Orthorhombic BaSn3S4 from first principles

This crystal was derived from BaPb3S4 (Cmmm) by replacing Pb by Sn.

Method
Structure relaxed by r2SCAN in the program VASP. Also run on that structure: the hybrid HSE06 (VASP). Relaxed separately: PBEsol (GPAW).

Computing times, on virtual CPUs of a shared Intel Xeon server
Method | k-points | One run
r2SCAN (VASP) | 4×4×6 | not given
r2SCAN (GPAW) | 4×4×6 | 7.7 min on 8 CPUs
PBEsol (GPAW) | 4×4×6 | 2.3 min on 2 CPUs
TPSS (VASP) | 4×4×6 | not given
rMGGAC (VASP) | 4×4×6 | not given
HSE06 (VASP) | 2×2×3 | not given
HSEsol (VASP) | 2×2×3 | not given
One run is the wall time to compute the 8-atom cell from scratch, at fixed geometry with those k-points, plus any analysis of its bands, orbitals and charges, which differs between methods.

A machine-learned potential finds that this structure, once disturbed, distorts and gains at least 57 meV per atom. The formation energy's elemental references include the S8 molecule.

Structure
The crystal is orthorhombic (Cmmm). Its primitive cell in extended XYZ format, in Å:
8
Lattice="4.241 -5.9801 0 4.241 5.9801 0 0 0 4.234" pbc="T T T"
S 2.235 0 2.117
S 6.247 0 2.117
S 4.241 -2.91 0
S 4.241 2.91 0
Ba 0 0 0
Sn 4.241 0 0
Sn 2.12 2.99 2.117
Sn 2.12 -2.99 2.117

Ba has 6 S at 3.07 to 3.08 Å; Sn has 6 S at 2.91 to 3.00 Å.

Properties
Band gap (eV): r2SCAN gives 0.18, HSE06 gives 0.37, PBEsol gives 0.00
Formation energy (eV/atom): r2SCAN gives −0.859, PBEsol gives −0.832
Volume per atom (Å³): r2SCAN gives 26.85, PBEsol gives 25.84
Bulk modulus (GPa): r2SCAN gives 54, PBEsol gives 57
Shear modulus (GPa): r2SCAN gives 27, PBEsol gives 26
Debye temperature from elasticity (K): r2SCAN gives 262, PBEsol gives 257

The r2SCAN gap is so narrow that the bands may be crossed or inverted.

Stability
At 0 K, PBEsol finds it unstable, with imaginary vibration at the zone centre (down to 129i cm⁻¹).